Relaxed structures: In4Sb2AsP

One point defect at a time was put into In4Sb2AsP: In-on-As antisite; P-on-Sb antisite. The perfect cell has 32 atoms. Its lattice was held, and the atoms relaxed.

A neutral In-on-As antisite in In4Sb2AsP (P-42m), 32-atom cell, relaxed in PBE (VASP):
{"group": "I-42m", "cell": {"a": 12.696, "c": 12.75}, "sites": [["As", "2b", 0, 0, 0.5], ["As", "4c", 0, 0.5, 0], ["In", "2a", 0, 0, 0], ["In", "8i", 0.1234, 0.1234, 0.3814], ["In", "8i", 0.1378, 0.1378, 0.893], ["In", "16j", 0.1256, 0.372, 0.615], ["P", "8i", 0.2415, 0.2415, 0.5023], ["Sb", "16j", 0.0017, 0.2491, 0.7539]]}

A neutral P-on-Sb antisite in In4Sb2AsP (P-42m), 32-atom cell, relaxed in PBE (VASP):
{"group": "I222", "cell": {"a": 12.696, "b": 12.696, "c": 12.75}, "sites": [["As", "8k", 0.2477, 0.4999, 0.2535], ["In", "8k", 0.1149, 0.3815, 0.6248], ["In", "8k", 0.1218, 0.1297, 0.8625], ["In", "8k", 0.1236, 0.372, 0.1364], ["In", "8k", 0.1246, 0.1273, 0.3633], ["P", "2b", 0, 0.5, 0.5], ["P", "8k", 0.0003, 0.2533, 0.2539], ["Sb", "2a", 0, 0, 0], ["Sb", "2c", 0, 0, 0.5], ["Sb", "2d", 0, 0.5, 0], ["Sb", "8k", 0.2487, 0.2519, 0.5002]]}
